Relaxed structures: SbPO2F6

In SbPO2F6, every Sb atom was replaced by As, Nb or Bi. Each began in the structure of SbPO2F6, and the atoms and the lattice relaxed within its symmetry.

SbPO2F6 (P-1), relaxed in rVV10:
{"group": "P-1", "cell": {"a": 5.478, "b": 7.264, "c": 7.361, "alpha": 87.29, "beta": 83.96, "gamma": 77.91}, "sites": [["F", "2i", 0.1172, 0.8056, 0.5477], ["F", "2i", 0.1815, 0.745, 0.9156], ["F", "2i", 0.2274, 0.9916, 0.1845], ["F", "2i", 0.2647, 0.1335, 0.7389], ["F", "2i", 0.351, 0.2779, 0.3704], ["F", "2i", 0.4768, 0.6297, 0.2884], ["O", "2i", 0.0537, 0.4664, 0.7272], ["O", "2i", 0.2928, 0.3268, 0.0084], ["P", "2i", 0.2734, 0.3306, 0.8034], ["Sb", "2i", 0.0829, 0.2476, 0.2377]]}

SbPO2F6 (P-1), relaxed in r2SCAN+rVV10:
{"group": "P-1", "cell": {"a": 5.407, "b": 7.147, "c": 7.225, "alpha": 87.59, "beta": 84.21, "gamma": 77.63}, "sites": [["F", "2i", 0.112, 0.8045, 0.5475], ["F", "2i", 0.1798, 0.7437, 0.9139], ["F", "2i", 0.2289, 0.9936, 0.184], ["F", "2i", 0.2648, 0.1318, 0.7389], ["F", "2i", 0.352, 0.2779, 0.3721], ["F", "2i", 0.4779, 0.6316, 0.2871], ["O", "2i", 0.054, 0.4667, 0.7261], ["O", "2i", 0.2888, 0.3269, 0.0095], ["P", "2i", 0.2734, 0.3291, 0.8028], ["Sb", "2i", 0.0848, 0.2495, 0.2383]]}

SbPO2F6 (P-1), relaxed in HSE06+D3(BJ):
{"group": "P-1", "cell": {"a": 5.516, "b": 7.343, "c": 7.376, "alpha": 88.1, "beta": 83.81, "gamma": 77.06}, "sites": [["F", "2i", 0.1115, 0.7954, 0.5572], ["F", "2i", 0.1709, 0.7464, 0.9163], ["F", "2i", 0.231, 0.0035, 0.1858], ["F", "2i", 0.2613, 0.1423, 0.7369], ["F", "2i", 0.3395, 0.2881, 0.3632], ["F", "2i", 0.4809, 0.6355, 0.2801], ["O", "2i", 0.0608, 0.4706, 0.7353], ["O", "2i", 0.2848, 0.3235, 0.0083], ["P", "2i", 0.2726, 0.3309, 0.8063], ["Sb", "2i", 0.083, 0.2532, 0.2334]]}

AsPO2F6 (P-1), relaxed in rVV10:
{"group": "P-1", "cell": {"a": 5.426, "b": 7.014, "c": 7.178, "alpha": 87.44, "beta": 83.32, "gamma": 76.08}, "sites": [["As", "2i", 0.0932, 0.2502, 0.2293], ["F", "2i", 0.1001, 0.7914, 0.5696], ["F", "2i", 0.1529, 0.7397, 0.9152], ["F", "2i", 0.2218, 0.0013, 0.1841], ["F", "2i", 0.2611, 0.1239, 0.7315], ["F", "2i", 0.3429, 0.2691, 0.3544], ["F", "2i", 0.4892, 0.6284, 0.3002], ["O", "2i", 0.0297, 0.4686, 0.7365], ["O", "2i", 0.3042, 0.3157, 0.0104], ["P", "2i", 0.2654, 0.3269, 0.8025]]}

AsPO2F6 (P-1), relaxed in r2SCAN+rVV10:
{"group": "P-1", "cell": {"a": 5.36, "b": 6.881, "c": 7.029, "alpha": 87.51, "beta": 83.6, "gamma": 75.87}, "sites": [["As", "2i", 0.0941, 0.2523, 0.2305], ["F", "2i", 0.0978, 0.7899, 0.5701], ["F", "2i", 0.1489, 0.7393, 0.9147], ["F", "2i", 0.2223, 0.0036, 0.1864], ["F", "2i", 0.2612, 0.1218, 0.7345], ["F", "2i", 0.3399, 0.2696, 0.3584], ["F", "2i", 0.4907, 0.6293, 0.2976], ["O", "2i", 0.0303, 0.4696, 0.7365], ["O", "2i", 0.3005, 0.3163, 0.0141], ["P", "2i", 0.2655, 0.3257, 0.8037]]}

AsPO2F6 (P-1), relaxed in HSE06+D3(BJ):
{"group": "P-1", "cell": {"a": 5.477, "b": 7.089, "c": 7.198, "alpha": 88.36, "beta": 83.39, "gamma": 75.16}, "sites": [["As", "2i", 0.0893, 0.2579, 0.2253], ["F", "2i", 0.0996, 0.777, 0.5798], ["F", "2i", 0.1459, 0.7369, 0.9158], ["F", "2i", 0.218, 0.0154, 0.1853], ["F", "2i", 0.2584, 0.1312, 0.7324], ["F", "2i", 0.3274, 0.2789, 0.3487], ["F", "2i", 0.4945, 0.6352, 0.2875], ["O", "2i", 0.0362, 0.4714, 0.7451], ["O", "2i", 0.2921, 0.3128, 0.013], ["P", "2i", 0.2634, 0.3262, 0.8077]]}

BiPO2F6 (P-1), held on the lattice of SbPO2F6, relaxed in r2SCAN+D3(BJ):
{"group": "P-1", "cell": {"a": 5.45, "b": 7.24, "c": 7.274, "alpha": 87.72, "beta": 84.12, "gamma": 77.36}, "sites": [["Bi", "2i", 0.0777, 0.2438, 0.2442], ["F", "2i", 0.1224, 0.8132, 0.528], ["F", "2i", 0.2085, 0.7343, 0.9087], ["F", "2i", 0.2229, 0.9796, 0.1708], ["F", "2i", 0.281, 0.1302, 0.7367], ["F", "2i", 0.366, 0.2663, 0.3782], ["F", "2i", 0.4759, 0.6285, 0.2876], ["O", "2i", 0.0592, 0.4579, 0.7145], ["O", "2i", 0.2851, 0.3313, 0.0037], ["P", "2i", 0.2774, 0.3288, 0.7984]]}

BiPO2F6 (P-1), held on the lattice of SbPO2F6, relaxed in rVV10:
{"group": "P-1", "cell": {"a": 5.478, "b": 7.264, "c": 7.361, "alpha": 87.28, "beta": 83.96, "gamma": 77.91}, "sites": [["Bi", "2i", 0.0744, 0.24, 0.2457], ["F", "2i", 0.1304, 0.8172, 0.5235], ["F", "2i", 0.2171, 0.7347, 0.9078], ["F", "2i", 0.2174, 0.9732, 0.1688], ["F", "2i", 0.2852, 0.1271, 0.7379], ["F", "2i", 0.3688, 0.2613, 0.3798], ["F", "2i", 0.4733, 0.6239, 0.2902], ["O", "2i", 0.0573, 0.4551, 0.7127], ["O", "2i", 0.2895, 0.3329, 0.0033], ["P", "2i", 0.2785, 0.3293, 0.7981]]}

BiPO2F6 (P-1), held on the lattice of SbPO2F6, relaxed in HSE06+D3(BJ):
{"group": "P-1", "cell": {"a": 5.509, "b": 7.346, "c": 7.375, "alpha": 87.93, "beta": 83.78, "gamma": 77.14}, "sites": [["Bi", "2i", 0.0797, 0.2465, 0.2393], ["F", "2i", 0.1187, 0.8079, 0.5375], ["F", "2i", 0.196, 0.7388, 0.9129], ["F", "2i", 0.2288, 0.9864, 0.1743], ["F", "2i", 0.2756, 0.1373, 0.735], ["F", "2i", 0.3582, 0.2753, 0.3709], ["F", "2i", 0.4781, 0.6314, 0.2859], ["O", "2i", 0.0627, 0.4621, 0.7221], ["O", "2i", 0.2852, 0.3285, 0.0021], ["P", "2i", 0.2769, 0.3301, 0.7999]]}
